Relaxed structures: Ca5Al4

One point defect at a time was put into Ca5Al4: Al vacancy (next to 2 Al); Al vacancy (next to 1 Al); Ca vacancy (7-fold site). The perfect cell has 36 atoms. Its lattice was held, and the atoms relaxed.

A neutral Al vacancy (next to 2 Al) in Ca5Al4 (C2/m), 36-atom cell, relaxed in r2SCAN:
35
Lattice="0 -9.6948 0 11.0265 0 -0.069 -4.3814 4.8474 9.9236" pbc="T T T"
Ca 5.516 -7.272 0.006
Ca 5.516 -2.423 0.006
Ca 0.392 -4.847 0.269
Al 4.042 -4.847 1.516
Al 9.741 -7.282 1.586
Ca 7.641 -4.847 1.562
Al 9.741 -2.413 1.586
Ca 2.081 -7.539 1.766
Ca 2.081 -2.156 1.766
Ca 7.556 0 1.758
Al 4.327 0 2.62
Al 8.249 -7.239 3.713
Al 2.569 -4.847 3.685
Al 8.249 -2.456 3.713
Ca 5.034 -6.912 3.939
Ca -0.635 -4.847 3.914
Ca 5.034 -2.783 3.939
Ca -0.539 0 4.03
Al 3.574 0 5.259
Ca 7.162 0 5.808
Ca 7.326 -4.847 5.979
Ca 1.66 -2.699 5.99
Ca 1.66 2.699 5.99
Al -1.584 -2.425 6.129
Al -1.584 2.425 6.129
Al 4.07 -4.847 6.24
Al 2.306 0 7.661
Ca 4.604 -2.148 8.095
Ca -0.911 0 8.134
Ca 4.604 2.148 8.095
Ca -0.933 -4.847 8.213
Al -3.043 -2.433 8.297
Al -3.043 2.433 8.297
Al 2.592 -4.847 8.391
Ca 6.281 -4.847 9.608

A neutral Al vacancy (next to 2 Al) in Ca5Al4 (C2/m), 36-atom cell, relaxed in PBEsol:
35
Lattice="0 -9.5819 0 10.9285 0 -0.0678 -4.3422 4.7909 9.7996" pbc="T T T"
Ca 5.458 -7.201 0.022
Ca 5.458 -2.38 0.022
Ca 0.426 -4.791 0.306
Al 9.675 -7.2 1.544
Al 3.976 -4.791 1.468
Ca 7.572 -4.791 1.502
Al 9.675 -2.382 1.544
Ca 7.514 0 1.733
Ca 2.054 -7.492 1.774
Ca 2.054 -2.09 1.774
Al 4.355 0 2.509
Al 2.531 -4.791 3.643
Al 8.153 -7.15 3.658
Al 8.153 -2.432 3.658
Ca 4.989 -6.83 3.891
Ca -0.638 -4.791 3.87
Ca 4.989 -2.751 3.891
Ca -0.515 0 4.002
Al 3.524 0 5.158
Ca 7.079 0 5.719
Ca 7.263 -4.791 5.903
Ca 1.64 -2.672 5.922
Ca 1.64 2.672 5.922
Al -1.558 -2.4 6.056
Al -1.558 2.4 6.056
Al 4.053 -4.791 6.163
Al 2.25 0 7.605
Ca 4.575 -2.086 7.973
Ca -0.909 0 8.032
Ca 4.575 2.086 7.973
Ca -0.926 -4.791 8.144
Al -3.031 -2.4 8.221
Al -3.031 2.4 8.221
Al 2.599 -4.791 8.316
Ca 6.199 -4.791 9.454

A neutral Al vacancy (next to 1 Al) in Ca5Al4 (C2/m), 36-atom cell, relaxed in r2SCAN:
35
Lattice="0 -9.6948 0 11.0265 0 -0.069 -4.3814 4.8474 9.9236" pbc="T T T"
Ca 0.115 -4.847 0.074
Al 9.649 -7.264 1.581
Al 4.13 -4.847 1.63
Al 9.649 -2.431 1.581
Ca 2.002 -7.351 1.7
Ca 7.515 -4.847 1.656
Ca 2.002 -2.344 1.7
Ca 7.549 0 1.697
Al 8.179 -7.272 3.718
Al 8.179 -2.423 3.718
Al 2.777 0 3.719
Al 2.643 -4.847 3.78
Ca -0.621 -4.847 3.927
Ca -0.563 0 3.909
Ca 4.924 -7.199 3.987
Ca 4.924 -2.495 3.987
Ca 7.253 -4.847 5.948
Ca 1.728 -2.443 5.934
Ca 7.257 0 5.939
Ca 1.728 2.443 5.934
Al 3.99 0 6.034
Al -1.555 -2.421 6.111
Al -1.555 2.421 6.111
Al 3.955 -4.847 6.158
Ca -0.856 -4.847 8.09
Al 2.417 0 8.123
Ca 4.625 -2.341 8.161
Ca -0.894 0 8.197
Ca 4.625 2.341 8.161
Al -2.975 -2.453 8.304
Al -2.975 2.453 8.304
Al 2.51 -4.847 8.353
Ca 6.472 -4.847 9.752
Ca 1.14 -2.379 9.864
Ca 1.14 2.379 9.864

A neutral Al vacancy (next to 1 Al) in Ca5Al4 (C2/m), 36-atom cell, relaxed in PBEsol:
35
Lattice="0 -9.5819 0 10.9285 0 -0.0678 -4.3422 4.7909 9.7996" pbc="T T T"
Ca 0.122 -4.791 0.076
Al 9.57 -7.18 1.541
Al 9.57 -2.401 1.541
Al 4.087 -4.791 1.579
Ca 7.435 -4.791 1.629
Ca 1.975 -7.273 1.674
Ca 1.975 -2.309 1.674
Ca 7.468 0 1.697
Al 8.088 -7.182 3.673
Al 2.603 -4.791 3.73
Al 8.088 -2.4 3.673
Al 2.761 0 3.655
Ca 4.884 -7.111 3.931
Ca -0.612 -4.791 3.877
Ca 4.884 -2.471 3.931
Ca -0.545 0 3.863
Ca 7.189 -4.791 5.866
Ca 1.711 -2.415 5.863
Ca 7.188 0 5.86
Ca 1.711 2.415 5.863
Al -1.519 -2.388 6.03
Al 3.96 0 5.963
Al -1.519 2.388 6.03
Al 3.941 -4.791 6.08
Ca -0.844 -4.791 7.994
Ca 4.593 -2.303 8.056
Ca -0.875 0 8.095
Al 2.389 0 8.059
Ca 4.593 2.303 8.056
Al -2.962 -2.422 8.21
Al -2.962 2.422 8.21
Al 2.507 -4.791 8.268
Ca 6.4 -4.791 9.618
Ca 1.121 -2.376 9.761
Ca 1.121 2.376 9.761

A neutral Ca vacancy (7-fold site) in Ca5Al4 (C2/m), 36-atom cell, relaxed in r2SCAN:
35
Lattice="0 -9.6948 0 11.0265 0 -0.069 -4.3814 4.8474 9.9236" pbc="T T T"
Ca 0.002 0 0.062
Al 9.625 -7.202 1.552
Al 4.174 -4.847 1.638
Al 9.625 -2.492 1.552
Al 4.145 0 1.579
Ca 2.026 -7.248 1.701
Ca 7.49 -4.847 1.675
Ca 2.026 -2.447 1.701
Ca 7.589 0 1.742
Al 8.248 -7.254 3.749
Al 8.248 -2.441 3.749
Al 2.638 -4.847 3.756
Al 2.85 0 3.766
Ca 4.945 -7.236 3.9
Ca -0.606 -4.847 3.937
Ca 4.945 -2.459 3.9
Ca 1.676 -2.358 5.883
Ca 7.299 0 5.86
Ca 1.676 2.358 5.883
Ca 7.209 -4.847 5.967
Al 3.935 -4.847 6.073
Al 4.003 0 6.102
Al -1.588 -2.508 6.161
Al -1.588 2.508 6.161
Ca -0.9 -4.847 8.227
Al 2.447 -4.847 8.19
Ca 4.619 -2.456 8.152
Ca -0.899 0 8.225
Al 2.495 0 8.226
Ca 4.619 2.456 8.152
Al -3.031 -2.419 8.292
Al -3.031 2.419 8.292
Ca 6.64 0 9.825
Ca 1.137 -2.43 9.869
Ca 1.137 2.43 9.869

A neutral Ca vacancy (7-fold site) in Ca5Al4 (C2/m), 36-atom cell, relaxed in PBEsol:
35
Lattice="0 -9.5819 0 10.9285 0 -0.0678 -4.3422 4.7909 9.7996" pbc="T T T"
Ca 0.013 0 0.068
Al 9.544 -7.117 1.51
Al 9.544 -2.465 1.51
Al 4.113 0 1.544
Al 4.141 -4.791 1.598
Ca 1.996 -7.157 1.681
Ca 7.415 -4.791 1.664
Ca 1.996 -2.425 1.681
Ca 7.506 0 1.715
Al 8.149 -7.165 3.701
Al 2.603 -4.791 3.715
Al 8.149 -2.416 3.701
Al 2.76 0 3.714
Ca 4.896 -7.166 3.854
Ca -0.597 -4.791 3.889
Ca 4.896 -2.416 3.854
Ca 1.662 -2.328 5.815
Ca 7.231 0 5.792
Ca 1.662 2.328 5.815
Ca 7.145 -4.791 5.885
Al 3.917 -4.791 5.994
Al 3.985 0 6.021
Al -1.549 -2.468 6.079
Al -1.549 2.468 6.079
Ca 4.594 -2.436 8.041
Ca 4.594 2.436 8.041
Ca -0.876 -4.791 8.113
Al 2.421 -4.791 8.113
Ca -0.876 0 8.12
Al -3.005 -2.395 8.21
Al 2.494 0 8.161
Al -3.005 2.395 8.21
Ca 6.567 0 9.687
Ca 1.133 -2.401 9.754
Ca 1.133 2.401 9.754
